Relaxed structures: MnFe2Al4

Hydrostatic pressure was applied to MnFe2Al4. The atoms and the lattice relaxed at each pressure.

MnFe2Al4 (R-3m), spin-polarized, relaxed in PBEsol (VASP) (doubtful):
{"group": "R-3m", "cell": {"a": 4.14, "c": 18.629}, "sites": [["Al", "6c", 0, 0, 0.1346], ["Al", "6c", 0, 0, 0.3984], ["Fe", "6c", 0, 0, 0.2678], ["Mn", "3a", 0, 0, 0]]}

MnFe2Al4 (R-3m), spin-polarized, relaxed in r2SCAN (VASP):
{"group": "R-3m", "cell": {"a": 4.144, "c": 19.783}, "sites": [["Al", "6c", 0, 0, 0.1313], ["Al", "6c", 0, 0, 0.3866], ["Fe", "6c", 0, 0, 0.2563], ["Mn", "3a", 0, 0, 0]]}

MnFe2Al4 (R-3m), at 5 GPa, spin-polarized, relaxed in PBEsol (VASP) (doubtful):
{"group": "R-3m", "cell": {"a": 4.099, "c": 36.718}, "sites": [["Al", "6c", 0, 0, 0.0675], ["Al", "6c", 0, 0, 0.1999], ["Al", "6c", 0, 0, 0.3002], ["Al", "6c", 0, 0, 0.4325], ["Fe", "6c", 0, 0, 0.1342], ["Fe", "6c", 0, 0, 0.3659], ["Mn", "3a", 0, 0, 0], ["Mn", "3b", 0, 0, 0.5]]}

MnFe2Al4 (R-3m), at 10 GPa, spin-polarized, relaxed in PBEsol (VASP) (doubtful):
{"group": "R-3m", "cell": {"a": 4.063, "c": 36.242}, "sites": [["Al", "6c", 0, 0, 0.0676], ["Al", "6c", 0, 0, 0.2004], ["Al", "6c", 0, 0, 0.2996], ["Al", "6c", 0, 0, 0.4324], ["Fe", "6c", 0, 0, 0.1344], ["Fe", "6c", 0, 0, 0.3657], ["Mn", "3a", 0, 0, 0], ["Mn", "3b", 0, 0, 0.5]]}

MnFe2Al4 (R-3m), at 15 GPa, spin-polarized, relaxed in PBEsol (VASP) (doubtful):
{"group": "R-3m", "cell": {"a": 4.031, "c": 17.899}, "sites": [["Al", "6c", 0, 0, 0.1355], ["Al", "6c", 0, 0, 0.4021], ["Fe", "6c", 0, 0, 0.2691], ["Mn", "3a", 0, 0, 0]]}

MnFe2Al4 (R-3m), at 20 GPa, spin-polarized, relaxed in PBEsol (VASP) (doubtful):
{"group": "R-3m", "cell": {"a": 4.003, "c": 17.7}, "sites": [["Al", "6c", 0, 0, 0.1358], ["Al", "6c", 0, 0, 0.4032], ["Fe", "6c", 0, 0, 0.2696], ["Mn", "3a", 0, 0, 0]]}
